Relaxed structures: ZrMoIr2Si2

Films of ZrMoIr2Si2 with (010) faces were cut to different thicknesses. Each has the bulk's composition, and bare surfaces. Indices refer to the conventional cell of the ordered crystal (Pmc21). The in-plane lattice was held at the bulk's, and all atoms relaxed.

The (010) surface of ZrMoIr2Si2 (Pmc21), 7.2 Å film, relaxed in PBEsol (VASP):
12
Lattice="6.3871 0 0 0 3.8487 0 0 0 19.1233" pbc="T T F"
Zr 0.252 1.924 6.611
Si 4.556 0 6.808
Ir 2.154 0 7.405
Ir 4.167 1.924 8.19
Si 1.824 1.924 8.78
Mo 6.209 0 8.949
Mo 3.016 0 10.175
Si 5.017 1.924 10.344
Ir 0.973 1.924 10.933
Ir 5.348 0 11.718
Si 1.362 0 12.316
Zr 3.445 1.924 12.512

The (010) surface of ZrMoIr2Si2 (Pmc21), 14.5 Å film, relaxed in PBEsol (VASP):
24
Lattice="6.3871 0 0 0 3.8487 0 0 0 26.3705" pbc="T T F"
Zr 0.227 1.924 6.605
Si 4.559 0 6.814
Ir 2.139 0 7.404
Ir 4.166 1.924 8.186
Si 1.824 1.924 8.758
Mo 6.173 0 9.03
Mo 3.079 0 10.132
Si 4.93 1.924 10.388
Ir 0.926 1.924 10.906
Ir 5.448 0 11.812
Si 1.491 0 12.193
Zr 3.361 1.924 12.615
Zr 0.167 1.924 13.755
Si 4.685 0 14.178
Ir 2.254 0 14.558
Ir 4.119 1.924 15.464
Si 1.737 1.924 15.982
Mo 6.273 0 16.238
Mo 2.979 0 17.341
Si 5.018 1.924 17.613
Ir 0.973 1.924 18.185
Ir 5.332 0 18.966
Si 1.365 0 19.556
Zr 3.421 1.924 19.766

The (010) surface of ZrMoIr2Si2 (Pmc21), 21.7 Å film, relaxed in PBEsol (VASP):
36
Lattice="6.3871 0 0 0 3.8487 0 0 0 33.6176" pbc="T T F"
Zr 0.225 1.924 6.606
Si 4.556 0 6.812
Ir 2.138 0 7.404
Ir 4.166 1.924 8.186
Si 1.825 1.924 8.757
Mo 6.172 0 9.028
Mo 3.077 0 10.132
Si 4.927 1.924 10.388
Ir 0.922 1.924 10.905
Ir 5.445 0 11.813
Si 1.488 0 12.192
Zr 3.357 1.924 12.614
Zr 0.161 1.924 13.746
Si 4.684 0 14.18
Ir 2.249 0 14.558
Ir 4.118 1.924 15.456
Si 1.742 1.924 15.96
Mo 6.231 0 16.292
Mo 3.038 0 17.326
Si 4.935 1.924 17.658
Ir 0.925 1.924 18.161
Ir 5.443 0 19.059
Si 1.49 0 19.437
Zr 3.355 1.924 19.871
Zr 0.164 1.924 21.003
Si 4.682 0 21.425
Ir 2.252 0 21.804
Ir 4.116 1.924 22.713
Si 1.733 1.924 23.23
Mo 6.271 0 23.486
Mo 2.978 0 24.589
Si 5.018 1.924 24.86
Ir 0.973 1.924 25.432
Ir 5.331 0 26.214
Si 1.362 0 26.806
Zr 3.419 1.924 27.012
